Relaxed structures: CaSiO3

Superlattices of CaSiO3 and CdSiO3 were built with (001) interfaces. Each has n planes of Ca and then n of Cd, and n was varied. Each stands free: its atoms and lattice relaxed, so the two kinds of layer share one in-plane lattice. The two pure crystals are given unstrained, in the same structure.

CaCdSi2O6 (P4/mmm), 1 + 1 superlattice, unstable to distortion according to a learned potential, relaxed in PBEsol:
{"group": "P4/mmm", "cell": {"a": 3.575, "c": 7.148}, "sites": [["Ca", "1b", 0, 0, 0.5], ["Cd", "1a", 0, 0, 0], ["O", "1c", 0.5, 0.5, 0], ["O", "1d", 0.5, 0.5, 0.5], ["O", "4i", 0, 0.5, 0.2517], ["Si", "2h", 0.5, 0.5, 0.2503]]}

CaCdSi2O6 (P4/mmm), 1 + 1 superlattice, unstable to distortion according to a learned potential, relaxed in r2SCAN:
{"group": "P4/mmm", "cell": {"a": 3.574, "c": 7.145}, "sites": [["Ca", "1b", 0, 0, 0.5], ["Cd", "1a", 0, 0, 0], ["O", "1c", 0.5, 0.5, 0], ["O", "1d", 0.5, 0.5, 0.5], ["O", "4i", 0, 0.5, 0.2512], ["Si", "2h", 0.5, 0.5, 0.2501]]}

CaCdSi2O6 (P4/mmm), 2 + 2 superlattice, unstable to distortion according to a learned potential, relaxed in HSE06:
{"group": "P4/mmm", "cell": {"a": 3.57, "c": 14.278}, "sites": [["Ca", "2g", 0, 0, 0.3751], ["Cd", "2g", 0, 0, 0.1254], ["O", "2e", 0, 0.5, 0.5], ["O", "2f", 0, 0.5, 0], ["O", "2h", 0.5, 0.5, 0.1253], ["O", "2h", 0.5, 0.5, 0.3752], ["O", "4i", 0, 0.5, 0.2508], ["Si", "1c", 0.5, 0.5, 0], ["Si", "1d", 0.5, 0.5, 0.5], ["Si", "2h", 0.5, 0.5, 0.2502]]}

CaCdSi2O6 (P4/mmm), 2 + 2 superlattice, unstable to distortion according to a learned potential, relaxed in PBEsol:
{"group": "P4/mmm", "cell": {"a": 3.575, "c": 14.302}, "sites": [["Ca", "2g", 0, 0, 0.3753], ["Cd", "2g", 0, 0, 0.1256], ["O", "2e", 0, 0.5, 0.5], ["O", "2f", 0, 0.5, 0], ["O", "2h", 0.5, 0.5, 0.1255], ["O", "2h", 0.5, 0.5, 0.3753], ["O", "4i", 0, 0.5, 0.2512], ["Si", "1c", 0.5, 0.5, 0], ["Si", "1d", 0.5, 0.5, 0.5], ["Si", "2h", 0.5, 0.5, 0.2504]]}

CaCdSi2O6 (P4/mmm), 2 + 2 superlattice, unstable to distortion according to a learned potential, relaxed in r2SCAN:
{"group": "P4/mmm", "cell": {"a": 3.574, "c": 14.295}, "sites": [["Ca", "2g", 0, 0, 0.3751], ["Cd", "2g", 0, 0, 0.1254], ["O", "2e", 0, 0.5, 0.5], ["O", "2f", 0, 0.5, 0], ["O", "2h", 0.5, 0.5, 0.1254], ["O", "2h", 0.5, 0.5, 0.3752], ["O", "4i", 0, 0.5, 0.2508], ["Si", "1c", 0.5, 0.5, 0], ["Si", "1d", 0.5, 0.5, 0.5], ["Si", "2h", 0.5, 0.5, 0.2503]]}

CdSiO3 (Pm-3m), unstable to distortion according to a learned potential, relaxed in HSE06:
{"group": "Pm-3m", "cell": {"a": 3.573}, "sites": [["Cd", "1a", 0, 0, 0], ["O", "3c", 0, 0.5, 0.5], ["Si", "1b", 0.5, 0.5, 0.5]]}

CdSiO3 (Pm-3m), unstable to distortion according to a learned potential, relaxed in PBEsol:
{"group": "Pm-3m", "cell": {"a": 3.58}, "sites": [["Cd", "1a", 0, 0, 0], ["O", "3c", 0, 0.5, 0.5], ["Si", "1b", 0.5, 0.5, 0.5]]}

CdSiO3 (Pm-3m), unstable to distortion according to a learned potential, relaxed in r2SCAN:
{"group": "Pm-3m", "cell": {"a": 3.577}, "sites": [["Cd", "1a", 0, 0, 0], ["O", "3c", 0, 0.5, 0.5], ["Si", "1b", 0.5, 0.5, 0.5]]}
